Crystal record: Pd10Au2InBi3 (Pmmm)

Pd10Au2InBi3 was modelled from Pd5AuIn2 (I4/mmm) by replacing 75% of the In by Bi in an ordered pattern.

How was it computed?
r2SCAN: meta-GGA DFT (VASP), gave the structure
PBEsol: plane-wave DFT (VASP), relaxed for itself
PET-OMAD-S: machine-learned potential, relaxed for itself

Computing times, on virtual CPUs of a shared Intel Xeon server
Method | k-points | One run
r2SCAN (VASP) | 5×5×4 | 3.7 min on 8 CPUs
PBEsol (VASP) | 5×5×4 | 2.7 min on 4 CPUs
MGGAC (VASP) | 5×5×4 | 3.9 min on 4 CPUs
PET-OMAD-S | n/a | under 1 s on 1 CPU
One run is the wall time to compute the 16-atom cell from scratch, at fixed geometry with those k-points, plus any analysis of its bands, orbitals and charges, which differs between methods.

The density of states is a broadened average over interpolated bands, and can be 20% or more from the value at the Fermi level itself.

What does the calculation predict?
Formation energy (eV/atom): r2SCAN gives −0.227, PBEsol gives −0.240, PET-OMAD-S gives −0.256
Volume per atom (Å³): r2SCAN gives 17.46, PBEsol gives 16.95, PET-OMAD-S gives 16.94
Bulk modulus (GPa): PET-OMAD-S gives 142
Density of states within 0.4 eV of E_F (states/eV per atom): r2SCAN gives 0.54, PBEsol gives 0.57

It has no band gap in r2SCAN, and the states at the Fermi level are mainly Pd d.

What is known of its stability?
At 0 K, PET-OMAD-S finds no imaginary vibration in a supercell of 64 atoms. Its r2SCAN energy of mixing from Pd5AuIn2 and Pd5AuBi2 in the I4/mmm structure is −10 meV/atom.

Where are the atoms?
data_Pd10Au2InBi3
_symmetry_space_group_name_H-M 'Pmmm'
_symmetry_Int_Tables_number 47
_cell_length_a 5.901
_cell_length_b 5.936
_cell_length_c 7.975
_cell_angle_alpha 90
_cell_angle_beta 90
_cell_angle_gamma 90
loop_
_atom_site_label
_atom_site_fract_x
_atom_site_fract_y
_atom_site_fract_z
Pd1 0 0 0
Pd2 0.5 0.5 0.5
Pd3 0.2552 0.2451 0.2554
Bi1 0.5 0 0
Bi2 0 0.5 0.5
Bi3 0 0.5 0
In1 0.5 0 0.5
Au1 0 0 0.5
Au2 0.5 0.5 0